Relaxed structures: GeSi4C4Sn

Biaxial strain was applied to GeSi4C4Sn in the (001) plane. Positive strain is tensile. Indices refer to the conventional cell of the ordered crystal (Imm2). The atoms and the rest of the lattice relaxed, so that the only stress is the imposed one.

GeSi4C4Sn (Imm2), relaxed in PBEsol (VASP):
{"group": "Imm2", "cell": {"a": 3.272, "b": 3.273, "c": 24.341}, "sites": [["C", "2b", 0, 0.5, 0.2164], ["C", "2b", 0, 0.5, 0.3857], ["C", "2b", 0, 0.5, 0.6026], ["C", "2b", 0, 0.5, 0.8003], ["Ge", "2b", 0, 0.5, 0.9949], ["Si", "2a", 0, 0, 0.3428], ["Si", "2a", 0, 0, 0.5631], ["Si", "2a", 0, 0, 0.7576], ["Si", "2a", 0, 0, 0.9266], ["Sn", "2a", 0, 0, 0.16]]}

GeSi4C4Sn (Imm2), -3% biaxial strain in the (001) plane, relaxed in PBEsol (VASP):
{"group": "Imm2", "cell": {"a": 3.173, "b": 3.175, "c": 24.895}, "sites": [["C", "2a", 0, 0, 0.216], ["C", "2a", 0, 0, 0.386], ["C", "2a", 0, 0, 0.6023], ["C", "2a", 0, 0, 0.8004], ["Ge", "2a", 0, 0, 0.9951], ["Si", "2b", 0, 0.5, 0.3431], ["Si", "2b", 0, 0.5, 0.5629], ["Si", "2b", 0, 0.5, 0.7574], ["Si", "2b", 0, 0.5, 0.9271], ["Sn", "2b", 0, 0.5, 0.1597]]}

GeSi4C4Sn (Imm2), -1.5% biaxial strain in the (001) plane, relaxed in PBEsol (VASP):
{"group": "Imm2", "cell": {"a": 3.222, "b": 3.224, "c": 24.625}, "sites": [["C", "2a", 0, 0, 0.2162], ["C", "2a", 0, 0, 0.3859], ["C", "2a", 0, 0, 0.6024], ["C", "2a", 0, 0, 0.8004], ["Ge", "2a", 0, 0, 0.995], ["Si", "2b", 0, 0.5, 0.3429], ["Si", "2b", 0, 0.5, 0.5631], ["Si", "2b", 0, 0.5, 0.7575], ["Si", "2b", 0, 0.5, 0.9268], ["Sn", "2b", 0, 0.5, 0.1599]]}

GeSi4C4Sn (Imm2), +1.5% biaxial strain in the (001) plane, relaxed in PBEsol (VASP):
{"group": "Imm2", "cell": {"a": 3.321, "b": 3.322, "c": 24.016}, "sites": [["C", "2b", 0, 0.5, 0.2165], ["C", "2b", 0, 0.5, 0.3855], ["C", "2b", 0, 0.5, 0.6025], ["C", "2b", 0, 0.5, 0.8003], ["Ge", "2b", 0, 0.5, 0.9945], ["Si", "2a", 0, 0, 0.3429], ["Si", "2a", 0, 0, 0.5627], ["Si", "2a", 0, 0, 0.7578], ["Si", "2a", 0, 0, 0.9271], ["Sn", "2a", 0, 0, 0.1601]]}

GeSi4C4Sn (Imm2), +3% biaxial strain in the (001) plane, relaxed in PBEsol (VASP):
{"group": "Imm2", "cell": {"a": 3.37, "b": 3.371, "c": 23.654}, "sites": [["C", "2a", 0, 0, 0.2168], ["C", "2a", 0, 0, 0.3855], ["C", "2a", 0, 0, 0.6024], ["C", "2a", 0, 0, 0.8005], ["Ge", "2a", 0, 0, 0.9941], ["Si", "2b", 0, 0.5, 0.343], ["Si", "2b", 0, 0.5, 0.5618], ["Si", "2b", 0, 0.5, 0.758], ["Si", "2b", 0, 0.5, 0.9277], ["Sn", "2b", 0, 0.5, 0.1602]]}

GeSi4C4Sn (Imm2), +3% biaxial strain in the (001) plane, other dimensions held, relaxed in PBEsol (VASP):
{"group": "Imm2", "cell": {"a": 3.37, "b": 3.371, "c": 24.341}, "sites": [["C", "2a", 0, 0, 0.2164], ["C", "2a", 0, 0, 0.3856], ["C", "2a", 0, 0, 0.6027], ["C", "2a", 0, 0, 0.8003], ["Ge", "2a", 0, 0, 0.9945], ["Si", "2b", 0, 0.5, 0.3429], ["Si", "2b", 0, 0.5, 0.5626], ["Si", "2b", 0, 0.5, 0.7576], ["Si", "2b", 0, 0.5, 0.9274], ["Sn", "2b", 0, 0.5, 0.1601]]}
